Relaxed structures: C

One point defect at a time was put into pure C: C vacancy (site 2 of 2); H interstitial. The perfect cell has 36 atoms. Its lattice was held, and the atoms relaxed.

A neutral C vacancy (site 2 of 2) in C (P63/mmc), 36-atom cell, spin-polarized, relaxed in rVV10:
{"group": "R3m", "cell": {"a": 7.411, "c": 20.291}, "sites": [["C", "3a", 0, 0, 0.3611], ["C", "3a", 0, 0, 0.6944], ["C", "9b", 0.1111, 0.5555, 0.1944], ["C", "9b", 0.1111, 0.2222, 0.1944], ["C", "9b", 0.1111, 0.2222, 0.8612], ["C", "9b", 0.2181, 0.4362, 0.6944], ["C", "9b", 0.2211, 0.1106, 0.3611], ["C", "9b", 0.2214, 0.1107, 0.6944], ["C", "9b", 0.2222, 0.1111, 0.8612], ["C", "9b", 0.2222, 0.4444, 0.1944], ["C", "9b", 0.2222, 0.4444, 0.8611], ["C", "18c", 0.0008, 0.3317, 0.0278]]}
